Y3Pt2Si3 (Cmcm)

The starting structure is a calculated one from the Alexandria database (agm005579842).

How was it computed?
r2SCAN: meta-GGA DFT (our DFT code), gave the structure
HSE06: hybrid DFT (our DFT code), at the r2SCAN geometry
PBEsol: plane-wave DFT (our DFT code), relaxed for itself
MACE-MPA-0: machine-learned potential, relaxed for itself

Computing times, on virtual CPUs of a shared AMD EPYC server
Method | k-points | One run
r2SCAN (our DFT code) | 9×9×3 | 91 s on 2 CPUs
r2SCAN (GPAW) | 9×9×3 | not given
PBEsol (our DFT code) | 9×9×3 | 1.8 min on 1 CPU
HSE06 (our DFT code) | 9×9×3 | 64 s on 16 CPUs
MACE-MPA-0 | n/a | under 1 s on 1 CPU
One run is the wall time to compute the 16-atom cell from scratch, at fixed geometry with those k-points, plus any analysis of its bands, orbitals and charges, which differs between methods.

HSE06 tends to make a metal's bands too wide and its moments too large, so a GGA is often nearer to measurement. The density of states is a broadened average over interpolated bands, and can be 20% or more from the value at the Fermi level itself.

What does the calculation predict?
Property | Method and value
Formation energy (eV/atom) | r2SCAN gives −1.208, PBEsol gives −1.173, MACE-MPA-0 gives −1.115
Volume per atom (Å³) | r2SCAN gives 19.58, PBEsol gives 19.02, MACE-MPA-0 gives 19.74
Bulk modulus (GPa) | PBEsol gives 122, MACE-MPA-0 gives 100
Density of states within 0.4 eV of E_F (states/eV per atom) | r2SCAN gives 0.33, HSE06 gives 0.25, PBEsol gives 0.43
Shear modulus (GPa) | PBEsol gives 69, MACE-MPA-0 gives 54
Debye temperature from elasticity (K) | PBEsol gives 363, MACE-MPA-0 gives 322
Highest phonon at Γ (cm⁻¹) | PBEsol gives 351, MACE-MPA-0 gives 320

It has no band gap in r2SCAN. It has none in HSE06 either.

What is known of its stability?
At 0 K, PBEsol finds no imaginary vibration at the zone centre.

Where are the atoms?
data_Y3Pt2Si3
_symmetry_space_group_name_H-M 'Cmcm'
_symmetry_Int_Tables_number 63
_cell_length_a 4.267
_cell_length_b 10.336
_cell_length_c 14.208
_cell_angle_alpha 90
_cell_angle_beta 90
_cell_angle_gamma 90
loop_
_atom_site_label
_atom_site_fract_x
_atom_site_fract_y
_atom_site_fract_z
Si1 0 0.1718 0.25
Si2 0 0.1124 0.5351
Y1 0 0.1253 0.75
Y2 0 0.5952 0.11
Pt1 0 0.309 0.1018